Relaxed structures: Zn8Se3Te5

In Zn8Se3Te5, one Te atom in 15 (site 5 of 5) was replaced by P, Cl or Sb. All runs used one cell of 48 atoms, in which the atoms and the lattice relaxed.

P substituting for Te (site 5 of 5) in Zn8Se3Te5 (P3m1), 1 in 15, relaxed in r2SCAN:
{"group": "P31m", "cell": {"a": 7.218, "c": 27.589}, "sites": [["P", "1a", 0, 0, 0.1569], ["Se", "1a", 0, 0, 0.6562], ["Se", "2b", "1/3", "2/3", 0.6561], ["Se", "3c", 0, 0.6693, 0.0357], ["Se", "3c", 0, 0.6693, 0.2769], ["Te", "1a", 0, 0, 0.4023], ["Te", "1a", 0, 0, 0.9115], ["Te", "2b", "1/3", "2/3", 0.1555], ["Te", "2b", "1/3", "2/3", 0.4018], ["Te", "2b", "1/3", "2/3", 0.913], ["Te", "3c", 0, 0.6663, 0.7811], ["Te", "3c", 0, 0.6664, 0.533], ["Zn", "1a", 0, 0, 0.0088], ["Zn", "1a", 0, 0, 0.2412], ["Zn", "1a", 0, 0, 0.497], ["Zn", "1a", 0, 0, 0.7453], ["Zn", "2b", "1/3", "2/3", 0.0111], ["Zn", "2b", "1/3", "2/3", 0.2506], ["Zn", "2b", "1/3", "2/3", 0.4966], ["Zn", "2b", "1/3", "2/3", 0.745], ["Zn", "3c", 0, 0.6653, 0.877], ["Zn", "3c", 0, 0.6667, 0.629], ["Zn", "3c", 0, 0.6679, 0.3644], ["Zn", "3c", 0, 0.7013, 0.1267]]}

P substituting for Te (site 5 of 5) in Zn8Se3Te5 (P3m1), 1 in 15, relaxed in PBEsol:
{"group": "P31m", "cell": {"a": 7.164, "c": 27.393}, "sites": [["P", "1a", 0, 0, 0.157], ["Se", "1a", 0, 0, 0.6562], ["Se", "2b", "1/3", "2/3", 0.656], ["Se", "3c", 0, 0.6692, 0.0358], ["Se", "3c", 0, 0.6696, 0.2767], ["Te", "1a", 0, 0, 0.4024], ["Te", "1a", 0, 0, 0.9116], ["Te", "2b", "1/3", "2/3", 0.1553], ["Te", "2b", "1/3", "2/3", 0.4017], ["Te", "2b", "1/3", "2/3", 0.9132], ["Te", "3c", 0, 0.6662, 0.7813], ["Te", "3c", 0, 0.6663, 0.533], ["Zn", "1a", 0, 0, 0.0087], ["Zn", "1a", 0, 0, 0.2415], ["Zn", "1a", 0, 0, 0.497], ["Zn", "1a", 0, 0, 0.7453], ["Zn", "2b", "1/3", "2/3", 0.0111], ["Zn", "2b", "1/3", "2/3", 0.2506], ["Zn", "2b", "1/3", "2/3", 0.4965], ["Zn", "2b", "1/3", "2/3", 0.745], ["Zn", "3c", 0, 0.6652, 0.877], ["Zn", "3c", 0, 0.6667, 0.6291], ["Zn", "3c", 0, 0.6679, 0.3644], ["Zn", "3c", 0, 0.7008, 0.1267]]}

Cl substituting for Te (site 5 of 5) in Zn8Se3Te5 (P3m1), 1 in 15, relaxed in r2SCAN:
{"group": "P31m", "cell": {"a": 7.29, "c": 27.579}, "sites": [["Cl", "1a", 0, 0, 0.1478], ["Se", "1a", 0, 0, 0.6557], ["Se", "2b", "1/3", "2/3", 0.6555], ["Se", "3c", 0, 0.6643, 0.2783], ["Se", "3c", 0, 0.6695, 0.0324], ["Te", "1a", 0, 0, 0.4023], ["Te", "1a", 0, 0, 0.9094], ["Te", "2b", "1/3", "2/3", 0.1564], ["Te", "2b", "1/3", "2/3", 0.4031], ["Te", "2b", "1/3", "2/3", 0.9104], ["Te", "3c", 0, 0.6664, 0.7797], ["Te", "3c", 0, 0.6669, 0.5334], ["Zn", "1a", 0, 0, 0.0051], ["Zn", "1a", 0, 0, 0.2706], ["Zn", "1a", 0, 0, 0.4995], ["Zn", "1a", 0, 0, 0.7448], ["Zn", "2b", "1/3", "2/3", 0.0066], ["Zn", "2b", "1/3", "2/3", 0.2528], ["Zn", "2b", "1/3", "2/3", 0.4997], ["Zn", "2b", "1/3", "2/3", 0.7446], ["Zn", "3c", 0, 0.6646, 0.3687], ["Zn", "3c", 0, 0.6658, 0.8752], ["Zn", "3c", 0, 0.6669, 0.6309], ["Zn", "3c", 0, 0.6702, 0.1202]]}

Cl substituting for Te (site 5 of 5) in Zn8Se3Te5 (P3m1), 1 in 15, relaxed in PBEsol:
{"group": "P31m", "cell": {"a": 7.237, "c": 27.376}, "sites": [["Cl", "1a", 0, 0, 0.1477], ["Se", "1a", 0, 0, 0.6556], ["Se", "2b", "1/3", "2/3", 0.6553], ["Se", "3c", 0, 0.6631, 0.2783], ["Se", "3c", 0, 0.6696, 0.0321], ["Te", "1a", 0, 0, 0.4022], ["Te", "1a", 0, 0, 0.9092], ["Te", "2b", "1/3", "2/3", 0.1563], ["Te", "2b", "1/3", "2/3", 0.4034], ["Te", "2b", "1/3", "2/3", 0.9105], ["Te", "3c", 0, 0.6662, 0.7797], ["Te", "3c", 0, 0.6671, 0.5335], ["Zn", "1a", 0, 0, 0.0049], ["Zn", "1a", 0, 0, 0.2721], ["Zn", "1a", 0, 0, 0.4992], ["Zn", "1a", 0, 0, 0.7449], ["Zn", "2b", "1/3", "2/3", 0.0068], ["Zn", "2b", "1/3", "2/3", 0.2527], ["Zn", "2b", "1/3", "2/3", 0.4998], ["Zn", "2b", "1/3", "2/3", 0.7445], ["Zn", "3c", 0, 0.6641, 0.3687], ["Zn", "3c", 0, 0.6654, 0.8751], ["Zn", "3c", 0, 0.667, 0.6309], ["Zn", "3c", 0, 0.672, 0.1203]]}

Sb substituting for Te (site 5 of 5) in Zn8Se3Te5 (P3m1), 1 in 15, spin-polarized, relaxed in r2SCAN:
{"group": "P31m", "cell": {"a": 7.257, "c": 27.716}, "sites": [["Sb", "1a", 0, 0, 0.8421], ["Se", "1a", 0, 0, 0.3438], ["Se", "2b", "1/3", "2/3", 0.3438], ["Se", "3c", 0, 0.3347, 0.9678], ["Se", "3c", 0, 0.335, 0.7198], ["Te", "1a", 0, 0, 0.0897], ["Te", "1a", 0, 0, 0.5965], ["Te", "2b", "1/3", "2/3", 0.0902], ["Te", "2b", "1/3", "2/3", 0.5958], ["Te", "2b", "1/3", "2/3", 0.8432], ["Te", "3c", 0, 0.3329, 0.466], ["Te", "3c", 0, 0.3333, 0.2201], ["Zn", "1a", 0, 0, 0.2552], ["Zn", "1a", 0, 0, 0.5017], ["Zn", "1a", 0, 0, 0.7491], ["Zn", "1a", 0, 0, 0.9935], ["Zn", "2b", "1/3", "2/3", 0.2552], ["Zn", "2b", "1/3", "2/3", 0.501], ["Zn", "2b", "1/3", "2/3", 0.7465], ["Zn", "2b", "1/3", "2/3", 0.9943], ["Zn", "3c", 0, 0.3258, 0.8789], ["Zn", "3c", 0, 0.3329, 0.1248], ["Zn", "3c", 0, 0.3332, 0.3704], ["Zn", "3c", 0, 0.3346, 0.6317]]}

Sb substituting for Te (site 5 of 5) in Zn8Se3Te5 (P3m1), 1 in 15, spin-polarized, relaxed in PBEsol:
{"group": "P31m", "cell": {"a": 7.203, "c": 27.524}, "sites": [["Sb", "1a", 0, 0, 0.1578], ["Se", "1a", 0, 0, 0.6561], ["Se", "2b", "1/3", "2/3", 0.6561], ["Se", "3c", 0, 0.6652, 0.0322], ["Se", "3c", 0, 0.6653, 0.28], ["Te", "1a", 0, 0, 0.4034], ["Te", "1a", 0, 0, 0.9105], ["Te", "2b", "1/3", "2/3", 0.1568], ["Te", "2b", "1/3", "2/3", 0.4043], ["Te", "2b", "1/3", "2/3", 0.9099], ["Te", "3c", 0, 0.6668, 0.7801], ["Te", "3c", 0, 0.6672, 0.534], ["Zn", "1a", 0, 0, 0.007], ["Zn", "1a", 0, 0, 0.2509], ["Zn", "1a", 0, 0, 0.4981], ["Zn", "1a", 0, 0, 0.7448], ["Zn", "2b", "1/3", "2/3", 0.006], ["Zn", "2b", "1/3", "2/3", 0.2532], ["Zn", "2b", "1/3", "2/3", 0.4989], ["Zn", "2b", "1/3", "2/3", 0.7448], ["Zn", "3c", 0, 0.6652, 0.368], ["Zn", "3c", 0, 0.6668, 0.6296], ["Zn", "3c", 0, 0.6673, 0.8752], ["Zn", "3c", 0, 0.6737, 0.1213]]}
